Relaxed structures: MgZnSe2

Biaxial strain was applied to MgZnSe2 in the (0001) plane. Positive strain is tensile. The atoms and the rest of the lattice relaxed, so that the only stress is the imposed one.

MgZnSe2 (P3m1), -1.6% biaxial strain in the (0001) plane, relaxed in PBEsol (VASP):
{"group": "P3m1", "cell": {"a": 4.02, "c": 6.793}, "sites": [["Mg", "1b", "1/3", "2/3", 0.0032], ["Se", "1b", "1/3", "2/3", 0.3828], ["Se", "1c", "2/3", "1/3", 0.8613], ["Zn", "1c", "2/3", "1/3", 0.5027]]}

MgZnSe2 (P3m1), -0.8% biaxial strain in the (0001) plane, relaxed in PBEsol (VASP):
{"group": "P3m1", "cell": {"a": 4.053, "c": 6.752}, "sites": [["Mg", "1b", "1/3", "2/3", 0.0017], ["Se", "1b", "1/3", "2/3", 0.3839], ["Se", "1c", "2/3", "1/3", 0.8629], ["Zn", "1c", "2/3", "1/3", 0.5015]]}

MgZnSe2 (P3m1), +0.8% biaxial strain in the (0001) plane, relaxed in PBEsol (VASP):
{"group": "P3m1", "cell": {"a": 4.118, "c": 6.671}, "sites": [["Mg", "1b", "1/3", "2/3", 0.9984], ["Se", "1b", "1/3", "2/3", 0.386], ["Se", "1c", "2/3", "1/3", 0.8661], ["Zn", "1c", "2/3", "1/3", 0.4995]]}

MgZnSe2 (P3m1), +1.6% biaxial strain in the (0001) plane, relaxed in PBEsol (VASP):
{"group": "P3m1", "cell": {"a": 4.151, "c": 6.629}, "sites": [["Mg", "1b", "1/3", "2/3", 0.9967], ["Se", "1b", "1/3", "2/3", 0.387], ["Se", "1c", "2/3", "1/3", 0.8678], ["Zn", "1c", "2/3", "1/3", 0.4985]]}

MgZnSe2 (P3m1), +1.6% biaxial strain in the (0001) plane, other dimensions held, relaxed in PBEsol (VASP):
{"group": "P3m1", "cell": {"a": 4.151, "c": 6.711}, "sites": [["Mg", "1b", "1/3", "2/3", 0.9979], ["Se", "1b", "1/3", "2/3", 0.3861], ["Se", "1c", "2/3", "1/3", 0.8662], ["Zn", "1c", "2/3", "1/3", 0.4997]]}
